Relaxed structures: Co2HfSi2

The amount of Fe in Co2HfSi2 was varied, by putting it in place of one Co atom in cells of 25 and 10 atoms. In each cell the atoms and the lattice relaxed.

Fe substituting for Co in Co2HfSi2 (I4/mmm), 10% Fe, relaxed in PBEsol (VASP):
{"group": "I-4", "cell": {"a": 8.274, "c": 9.484}, "sites": [["Co", "2a", 0, 0, 0], ["Co", "8g", 0.1004, 0.2995, 0.0004], ["Co", "8g", 0.1006, 0.3016, 0.5], ["Fe", "2b", 0, 0, 0.5], ["Hf", "2d", 0, 0.5, 0.75], ["Hf", "8g", 0.0996, 0.8008, 0.251], ["Si", "4f", 0, 0.5, 0.1283], ["Si", "8g", 0.0994, 0.7998, 0.8716], ["Si", "8g", 0.0999, 0.8002, 0.6271]]}

Fe substituting for Co in Co2HfSi2 (I4/mmm), 25% Fe, relaxed in PBEsol (VASP):
10
Lattice="-3.7204 3.7204 0 -3.7198 -3.7198 0 1.8599 1.8599 4.7074" pbc="T T T"
Hf -3.732 0.012 0
Hf -3.709 3.709 0
Si -5.575 1.862 1.161
Si -1.866 1.859 1.161
Co -1.86 0 2.354
Fe -3.72 1.86 2.354
Co 0 1.86 2.354
Co -1.86 3.72 2.354
Si -3.719 0.006 3.547
Si -3.722 3.715 3.547
